Relaxed structures: ZnSiN2

Hydrostatic pressure was applied to ZnSiN2. The atoms and the lattice relaxed at each pressure.

ZnSiN2 (R3m), at 3 GPa, relaxed in PBE+D3(BJ) (VASP):
{"group": "R3m", "cell": {"a": 3.043, "c": 15.485}, "sites": [["N", "3a", 0, 0, 0.4489], ["N", "3a", 0, 0, 0.9295], ["Si", "3a", 0, 0, 0.5552], ["Zn", "3a", 0, 0, 0.0637]]}

ZnSiN2 (R3m), at 6 GPa, relaxed in PBE+D3(BJ) (VASP):
{"group": "R3m", "cell": {"a": 3.027, "c": 15.414}, "sites": [["N", "3a", 0, 0, 0.2352], ["N", "3a", 0, 0, 0.716], ["Si", "3a", 0, 0, 0.6095], ["Zn", "3a", 0, 0, 0.1015]]}

ZnSiN2 (R3m), at 9 GPa, relaxed in PBE+D3(BJ) (VASP):
{"group": "R3m", "cell": {"a": 3.012, "c": 15.349}, "sites": [["N", "3a", 0, 0, 0.4489], ["N", "3a", 0, 0, 0.9298], ["Si", "3a", 0, 0, 0.5555], ["Zn", "3a", 0, 0, 0.0631]]}
